Monoclinic NiPd2Si4 from first principles

NiPd2Si4 was built from Pd3Sn4 (C2/m) by replacing Sn by Si, then replacing 33.3% of the Pd by Ni in an ordered pattern.

Method
r2SCAN: meta-GGA DFT (VASP), gave the structure
PBEsol: plane-wave DFT (VASP), relaxed for itself
MACE-MPA-0: machine-learned potential, relaxed for itself

Computing times, on virtual CPUs of a shared Intel Xeon server
Method | k-points | One run
r2SCAN (VASP) | 11×11×8 | 3 min on 12 CPUs
PBEsol (VASP) | 11×11×8 | 3.3 min on 2 CPUs
revTPSS (VASP) | 11×11×8 | 12 min on 6 CPUs
r2SCAN-L (VASP) | 11×11×8 | 2.9 min on 6 CPUs
HSE06 (VASP) | 10×10×8 | 87 min on 16 CPUs
MACE-MPA-0 | n/a | under 1 s on 1 CPU
One run is the wall time to compute the 7-atom cell from scratch, at fixed geometry with those k-points, plus any analysis of its bands, orbitals and charges, which differs between methods. HSE06 (VASP) takes its exact exchange from every second k-point along each axis.

The properties listed below are for a state with no moment on Ni. Optical values are for the mean permittivity over polarisations, from direct transitions, broadened by 0.1 eV or more, and lack excitons, local fields and phonons. They have a k-mesh of their own (18×18×12), which can leave them a few per cent off. Free electrons have Gaussian fillings of 0.2 eV here, and an assumed damping of 0.1 eV. In tests on known metals, the reflectance of orange or red light was typically 5 points off, but up to 30 in coloured ones such as copper and gold. In tests on known crystals, the index and extinction at 193 nm were typically 0.1 off, and at times 0.6.

Structure
The crystal is monoclinic (C2/m). Its primitive cell in extended XYZ format, in Å:
7
Lattice="1.7762 0.6077 5.7269 -1.7762 0.6077 5.7269 0 -5.0247 0.0491" pbc="T T T"
Ni 0 0 0
Pd 0 -1.393 2.226
Pd 0 -2.416 9.277
Si 0 -3.959 2.082
Si 0 0.15 9.421
Si 0 -3.02 5.38
Si 0 -0.79 6.122

Properties
Property | Method and value
Formation energy (eV/atom) | r2SCAN gives −0.306, PBEsol gives −0.431, MACE-MPA-0 gives −0.335
Volume per atom (Å³) | r2SCAN gives 14.62, PBEsol gives 14.40, MACE-MPA-0 gives 14.82
Reflectance at 589 nm (%) | r2SCAN gives 54.0, PBEsol gives 55.2
Refractive index at 589 nm | r2SCAN gives 3.38, PBEsol gives 3.28
Extinction coefficient at 193 nm | r2SCAN gives 2.33, PBEsol gives 2.34
Bulk modulus (GPa) | MACE-MPA-0 gives 132

It has no band gap in r2SCAN. It has none in HSE06 either. GAM in the program VASP has no result, as its relaxation didn't settle in 14 steps.

Stability
At 0 K, MACE-MPA-0 finds a vibration that is very soft or unstable. Its r2SCAN energy of mixing from Pd3Si4 and Ni3Si4 in the C2/m structure is +4 meV/atom.